Computed properties of RuAl5 (P4/mmm)

RuAl5 was modelled from CuAl5 (P4/mmm) by replacing Cu by Ru.

How was it computed?
Our DFT code relaxed the cell in r2SCAN, with our DFT code's soft PAW datasets, plane waves to 500 eV, Gaussian smearing of 0.1 eV. A copy was also relaxed with PBEsol (our DFT code).

Computing times, on virtual CPUs of a shared Intel Xeon server
Method | k-points | One run
r2SCAN (our DFT code) | 13×13×3 | 37 s on 1 CPU
PBEsol (our DFT code) | 13×13×3 | 23 s on 1 CPU
rMS-RPBEl (VASP) | 13×13×3 | not given
r2SCAN+rVV10 (our DFT code) | 13×13×3 | 24 s on 1 CPU
HSE06 (our DFT code) | 11×11×3 | 77 s on 2 CPUs
PBEsol+DMFT (w2dynamics) | 14×14×4 | not given
One run is the wall time to compute the 6-atom cell from scratch, at fixed geometry with those k-points, plus any analysis of its bands, orbitals and charges, which differs between methods. DMFT's k-points and times are for primitive cells, which can have fewer atoms, and one run covers its bands and all the iterations of its loop.

A machine-learned potential finds that this structure, once disturbed, distorts and gains at least 21 meV per atom. The plasma energy is the unscreened one, from the bands' slopes on the Fermi surface, which was sampled on a fine grid of its own, and not on the k-mesh. It is not the plasmon's energy, which is shifted by transitions between bands. Among metals that have been measured, Drude fits to optical data mostly come within 10% of such values for simple and noble metals. They are up to about 40% lower for transition metals and their compounds, and lower still for strongly correlated ones. The mean over directions is a root mean square. The product ρλ of resistivity and mean free path follows from the Fermi surface alone, which was sampled on a fine grid of its own, and not on the k-mesh. It assumes one mean free path λ for all electrons, and gives neither ρ nor λ by itself. The smaller it is, the less resistivity a thin film's or wire's surfaces add. As a guide to real films it is rough: among metals that have been measured, fits to resistivity against thickness match it for some, and are larger for most, at times tenfold. The mean over directions is a harmonic one.

Where are the atoms?
The crystal is tetragonal (P4/mmm). Its primitive cell in fractional coordinates:
a, b, c = 2.999, 2.999, 10.166 Å; α, β, γ = 90°, 90°, 90°
Al 0.5 0.5 0.5
Al 0 0 0.3162
Al 0 0 0.6838
Al 0.5 0.5 0.1365
Al 0.5 0.5 0.8635
Ru 0 0 0

What is known of its stability?
At 0 K, PBEsol finds no imaginary vibration at the zone centre, though the machine-learned potential MACE-MPA-0 finds it unstable, with imaginary vibration in a supercell of 24 atoms (down to 58i cm⁻¹).

What does the calculation predict?
Formation energy (eV/atom): r2SCAN gives −0.247, PBEsol gives −0.216
Volume per atom (Å³): r2SCAN gives 15.23, PBEsol gives 15.38
Drude plasma energy (mean over directions), in eV: r2SCAN gives 6.37, PBEsol gives 6.39
Resistivity times mean free path, ρλ (mean over directions), in 10⁻¹⁶ Ω m²: r2SCAN gives 12.43, PBEsol gives 11.52

It has no band gap in r2SCAN. It has none in HSE06 either. Dynamical mean-field theory (PBEsol+DMFT in w2dynamics; U = 4.7 eV and J = 0.62 eV on Ru d) describes the paramagnet at 600 K. Such results depend on U and J. The paramagnet is a Fermi liquid. It has a mass enhancement of 1.0 and no large unscreened d moment.